Computed properties of TlNiF6 (R-3)

This crystal was modelled from TlCoF6 (R-3) by replacing Co by Ni.

How was it computed?
We optimised the atoms and lattice with plane-wave r2SCAN in our DFT code, keeping the symmetry. For comparison we relaxed it with PBEsol (our DFT code) and the machine-learned potential PET-OMat-S.

Computing times, on virtual CPUs of a shared AMD EPYC server
Method | k-points | One run
r2SCAN (our DFT code) | 9×9×9 | 2.2 min on 1 CPU
PBEsol (our DFT code) | 9×9×9 | 57 s on 1 CPU
rMS-RPBEl (VASP) | 9×9×9 | not given
r2SCAN+rVV10 (our DFT code) | 9×9×9 | 89 s on 1 CPU
HSE06 (VASP) | 5×5×5 | not given
PET-OMat-S | n/a | under 1 s on 1 CPU
One run is the wall time to compute the 8-atom cell from scratch, at fixed geometry with those k-points, plus any analysis of its bands, orbitals and charges, which differs between methods.

r2SCAN tends to overstate a metal's moments. r2SCAN often misses the gap of magnetic compounds like this one. Bulk TlNiF6 was computed with parallel spins. At its relaxed geometry under PBEsol, the lower of two antiparallel starts ends about 30 meV per magnetic atom higher, and no other order was tried. That test may not hold for r2SCAN, which finds much larger moments.

Where are the atoms?
Trigonal, R-3 (No. 148, hexagonal axes), with a = 5.056 Å, c = 14.003 Å
F 18f (0.0339, 0.3672, 0.0895)
Ni 3b (0, 0, 1/2)
Tl 3a (0, 0, 0)

What does the calculation predict?
Method | Formation energy (eV/atom) | Spin moment per atom (μB) | Volume per atom (Å³) | Bulk modulus (GPa)
r2SCAN | −1.930 | 0.12 | 12.92 | n/a
PBEsol | −1.652 | 0.12 | 13.14 | n/a
PET-OMat-S | n/a | n/a | 14.16 | 31

It has no band gap in r2SCAN, and the states at the Fermi level are mainly Ni d and F p. The hybrid HSE06 in our DFT code has no result, as its electronic state failed the program's own checks. PBEsol+DMFT in the program w2dynamics has no result, as its moments came out too far above those with which the cell was relaxed.

What is known of its stability?
At 0 K, r2SCAN finds it unstable, with imaginary vibration at the zone centre (down to 702i cm⁻¹).